Relaxed structures: Mn2B

Superlattices of Mn2B and Fe2B were built with (001) interfaces. Each has n planes of Mn and then n of Fe, and n was varied. Each stands free: its atoms and lattice relaxed, so the two kinds of layer share one in-plane lattice. The two pure crystals are given unstrained, in the same structure.

Fe2B (I4/mcm), spin-polarized, relaxed in PBEsol (VASP):
{"group": "I4/mcm", "cell": {"a": 4.987, "c": 4.158}, "sites": [["B", "4a", 0, 0, 0.25], ["Fe", "8h", 0.1652, 0.3348, 0.5]]}
